Monoclinic Ta2Sn3S7Se3 from first principles

Ta2Sn3S7Se3 was derived from Nb2Sn3S7Se3 (Cm; itself made from SnS2 by substitution) by replacing Nb by Ta.

Structure relaxed by r2SCAN+D3(BJ) in the program VASP. Also run on that structure: the hybrid HSE06+D3(BJ) (VASP). Relaxed separately: rev-vdW-DF2 (VASP).

Computing times, on virtual CPUs of a shared Intel Xeon server
Method | k-points | One run
r2SCAN+D3(BJ) (VASP) | 10×10×3 | 3.4 min on 16 CPUs
rev-vdW-DF2 (VASP) | 10×10×3 | 2.5 min on 12 CPUs
OFR2 (VASP) | 10×10×3 | 5.5 min on 6 CPUs
HSE06+D3(BJ) (VASP) | 5×5×2 | 74 min on 16 CPUs
One run is the wall time to compute the 15-atom cell from scratch, at fixed geometry with those k-points, plus any analysis of its bands, orbitals and charges, which differs between methods.

The formation energy's elemental references include the S8 molecule.

The crystal is monoclinic, Cm (No. 8), with a = 13.583 Å, b = 3.606 Å, c = 14.601 Å, β = 93.2°. Its sites are S 2a (0.1655, 0, 0.9132), 2a (0.8349, 0, 0.0806), 2a (0.7649, 0, 0.7191), 2a (0.4343, 0, 0.8821), 2a (0.0465, 0, 0.6878), 2a (0.9549, 0, 0.2909), 2a (0.6424, 0, 0.5093); Se 2a (0.3742, 0, 0.5390), 2a (0.5616, 0, 0.1151), 2a (0.2241, 0, 0.2652); Ta 2a (0.2153, 0, 0.6079), 2a (0.3803, 0, 0.1927); Sn 2a (0.0012, 0, 0.9935), 2a (0.5991, 0, 0.8019), 2a (0.8009, 0, 0.4018).

Property | r2SCAN+D3(BJ) | HSE06+D3(BJ) | rev-vdW-DF2
Band gap (eV) | 0.15 | 0.42 | 0.03
Formation energy (eV/atom) | −0.742 | n/a | −0.668
Volume per atom (Å³) | 23.81 | n/a | 23.72